RbNaCu4Cl4I2 (Pm)

RbNaCu4Cl4I2 was derived from CsCu2Cl2I (P21/m) by making a 1 + 1 superlattice of Cs and Rb (010) planes, then replacing Cs by Na.

Structure relaxed by HSE06 in the program VASP. Also run on that structure: the hybrid DSH (VASP). Relaxed separately: r2SCAN (VASP) and the machine-learned potential PET-MAD-S 1.6.

Computing times, on virtual CPUs of a shared Intel Xeon server
Method | k-points | One run
HSE06 (VASP) | 3×2×2 | 6 min on 12 CPUs
r2SCAN (VASP) | 5×4×3 | 4.2 min on 8 CPUs
DSH (VASP) | 3×2×2 | 3.7 min on 16 CPUs
PET-MAD-S 1.6 | n/a | under 1 s on 1 CPU
One run is the wall time to compute the 12-atom cell from scratch, at fixed geometry with those k-points, plus any analysis of its bands, orbitals and charges, which differs between methods. One run of DSH (VASP) leaves out the run for its permittivity. Semilocal runs correct the energies, forces and stresses of HSE06 (VASP) for a coarse k-mesh, and a single run's time leaves them out.

Spin-orbit coupling is left out of the properties listed below, though the crystal holds I. The formation energy's elemental references include the I2 molecule. DSH is the doubly screened hybrid on PBE, with full exact exchange at short range, a share 1/ε∞ at long range, and a range that follows from the valence electrons' density. By the cell's electronic permittivity in PBEsol, 1/ε∞ is 27.6%. The HSE06 k-mesh is coarse, which can put its gap about 0.05 eV off.

The crystal is monoclinic (Pm). Its primitive cell in fractional coordinates:
a, b, c = 5.407, 7.341, 8.877 Å; α, β, γ = 110.56°, 90°, 90°
Cl 0.25 0.8903 0.2786
Cl 0.75 0.1074 0.6936
Cl 0.25 0.3816 0.6119
Cl 0.75 0.573 0.3674
Cu 0.0006 0.6149 0.1609
Cu 0.0031 0.3822 0.8385
Cu 0.4969 0.3822 0.8385
Cu 0.4994 0.6149 0.1609
I 0.25 0.2771 0.0503
I 0.75 0.7095 0.9368
Rb 0.25 0.8265 0.6189
Na 0.75 0.2405 0.4438

Rb has 6 Cl at 3.22 to 3.58 Å; Na has 6 Cl at 2.72 to 3.66 Å.

Method | Band gap (eV) | Formation energy (eV/atom) | Volume per atom (Å³) | Harmonic-mean electron mass (m_e)
HSE06 | 3.37 | −1.002 | 27.49 | 0.366
r2SCAN | 2.40 | −1.007 | 25.49 | 0.388
PET-MAD-S 1.6 | n/a | −1.020 | 25.86 | n/a
DSH | 5.06 | n/a | n/a | n/a

In HSE06 the gap is direct; the valence edge is mainly Cu d and I p.

At 0 K, PET-MAD-S 1.6 finds it unstable against strain.